Relaxed structures: Si

A uniaxial stress strained pure Si along [11-20]. Positive strain is tensile. The atoms and the rest of the lattice relaxed, so that the only stress is the imposed one.

Si (P63/mmc), relaxed in rSCAN (GPAW):
{"group": "P6_3/mmc", "cell": {"a": 3.83, "c": 6.339}, "sites": [["Si", "4f", "1/3", "2/3", 0.0631]]}

Si (P63/mmc), +0.8% uniaxial strain along [11-20], relaxed in PBEsol (VASP):
{"group": "Cmcm", "cell": {"a": 3.857, "b": 6.613, "c": 6.319}, "sites": [["Si", "8f", 0, 0.3328, 0.5627]]}

Si (P63/mmc), +0.8% uniaxial strain along [11-20], relaxed in PBE (GPAW):
{"group": "Cmcm", "cell": {"a": 3.886, "b": 6.664, "c": 6.365}, "sites": [["Si", "8f", 0, 0.3329, 0.5627]]}

Si (P63/mmc), +0.8% uniaxial strain along [11-20], relaxed in rSCAN (GPAW):
{"group": "Cmcm", "cell": {"a": 3.86, "b": 6.62, "c": 6.333}, "sites": [["Si", "8f", 0, 0.3329, 0.5628]]}

Si (P63/mmc), +1.6% uniaxial strain along [11-20], relaxed in PBEsol (VASP):
{"group": "Cmcm", "cell": {"a": 3.887, "b": 6.599, "c": 6.313}, "sites": [["Si", "8f", 0, 0.3323, 0.5625]]}

Si (P63/mmc), +1.6% uniaxial strain along [11-20], relaxed in PBE (GPAW):
{"group": "Cmcm", "cell": {"a": 3.917, "b": 6.651, "c": 6.359}, "sites": [["Si", "8f", 0, 0.3324, 0.5624]]}

Si (P63/mmc), +2.4% uniaxial strain along [11-20], relaxed in PBEsol (VASP):
{"group": "Cmcm", "cell": {"a": 3.918, "b": 6.581, "c": 6.305}, "sites": [["Si", "8f", 0, 0.3317, 0.5622]]}

Si (P63/mmc), +2.4% uniaxial strain along [11-20], relaxed in PBE (GPAW):
{"group": "Cmcm", "cell": {"a": 3.948, "b": 6.638, "c": 6.353}, "sites": [["Si", "8f", 0, 0.3319, 0.5622]]}

Si (P63/mmc), +2.4% uniaxial strain along [11-20], relaxed in rSCAN (GPAW):
{"group": "Cmcm", "cell": {"a": 3.922, "b": 6.594, "c": 6.321}, "sites": [["Si", "8f", 0, 0.332, 0.5624]]}

Si (P63/mmc), +2.4% uniaxial strain along [11-20], other dimensions held, relaxed in PBEsol (VASP):
{"group": "Cmcm", "cell": {"a": 3.918, "b": 6.627, "c": 6.326}, "sites": [["Si", "8f", 0, 0.3322, 0.5622]]}

Si (P63/mmc), +2.4% uniaxial strain along [11-20], other dimensions held, relaxed in PBE (GPAW):
{"group": "Cmcm", "cell": {"a": 3.948, "b": 6.677, "c": 6.371}, "sites": [["Si", "8f", 0, 0.3322, 0.5622]]}

Si (P63/mmc), +2.4% uniaxial strain along [11-20], other dimensions held, relaxed in rSCAN (GPAW):
{"group": "Cmcm", "cell": {"a": 3.922, "b": 6.634, "c": 6.339}, "sites": [["Si", "8f", 0, 0.3323, 0.5623]]}
